Relaxed structures: La2Rh3PtP4

In La2Rh3PtP4, one Rh atom in 9 (4-fold site) was replaced by Fe, Ru or Au. All runs used one cell of 30 atoms, in which the atoms and the lattice relaxed.

La2Rh3PtP4 (C222), relaxed in PBEsol:
{"group": "C222", "cell": {"a": 5.911, "b": 5.926, "c": 9.537}, "sites": [["La", "4k", 0.25, 0.25, 0.7423], ["P", "2c", 0, 0.5, 0.5], ["P", "2d", 0, 0, 0.5], ["P", "4k", 0.25, 0.25, 0.1404], ["Pt", "2b", 0, 0.5, 0], ["Rh", "2a", 0, 0, 0], ["Rh", "4k", 0.25, 0.25, 0.3896]]}

Fe substituting for Rh (4-fold site) in La2Rh3PtP4 (C222), 1 in 9, spin-polarized, relaxed in PBEsol:
{"group": "C222", "cell": {"a": 5.93, "b": 17.713, "c": 9.502}, "sites": [["Fe", "2a", 0, 0, 0], ["La", "4k", 0.25, 0.25, 0.7424], ["La", "8l", 0.2487, 0.4167, 0.2576], ["P", "2c", 0, 0.5, 0.5], ["P", "2d", 0, 0, 0.5], ["P", "4h", 0, 0.1665, 0.5], ["P", "4h", 0, 0.3337, 0.5], ["P", "4k", 0.25, 0.25, 0.1397], ["P", "8l", 0.2356, 0.0796, 0.8646], ["Pt", "2b", 0, 0.5, 0], ["Pt", "4g", 0, 0.1701, 0], ["Rh", "4g", 0, 0.3356, 0], ["Rh", "4k", 0.25, 0.25, 0.3896], ["Rh", "8l", 0.2492, 0.0831, 0.6115]]}

Ru substituting for Rh (4-fold site) in La2Rh3PtP4 (C222), 1 in 9, relaxed in PBEsol:
{"group": "C222", "cell": {"a": 5.89, "b": 17.76, "c": 9.57}, "sites": [["La", "4k", 0.25, 0.25, 0.7422], ["La", "8l", 0.2479, 0.4163, 0.2585], ["P", "2c", 0, 0.5, 0.5], ["P", "2d", 0, 0, 0.5], ["P", "4h", 0, 0.1667, 0.5], ["P", "4h", 0, 0.3336, 0.5], ["P", "4k", 0.25, 0.25, 0.1415], ["P", "8l", 0.247, 0.0817, 0.8601], ["Pt", "2b", 0, 0.5, 0], ["Pt", "4g", 0, 0.1621, 0], ["Rh", "4g", 0, 0.3257, 0], ["Rh", "4k", 0.25, 0.25, 0.39], ["Rh", "8l", 0.2497, 0.0833, 0.6109], ["Ru", "2a", 0, 0, 0]]}

Au substituting for Rh (4-fold site) in La2Rh3PtP4 (C222), 1 in 9, relaxed in PBEsol:
{"group": "C222", "cell": {"a": 5.981, "b": 17.885, "c": 9.505}, "sites": [["Au", "2a", 0, 0, 0], ["La", "4k", 0.25, 0.25, 0.7408], ["La", "8l", 0.2478, 0.0833, 0.2577], ["P", "2c", 0, 0.5, 0.5], ["P", "2d", 0, 0, 0.5], ["P", "4h", 0, 0.1665, 0.5], ["P", "4h", 0, 0.3331, 0.5], ["P", "4k", 0.25, 0.25, 0.1407], ["P", "8l", 0.2422, 0.4123, 0.8574], ["Pt", "2b", 0, 0.5, 0], ["Pt", "4g", 0, 0.1776, 0], ["Rh", "4g", 0, 0.3395, 0], ["Rh", "4k", 0.25, 0.25, 0.3906], ["Rh", "8l", 0.2495, 0.4168, 0.6085]]}
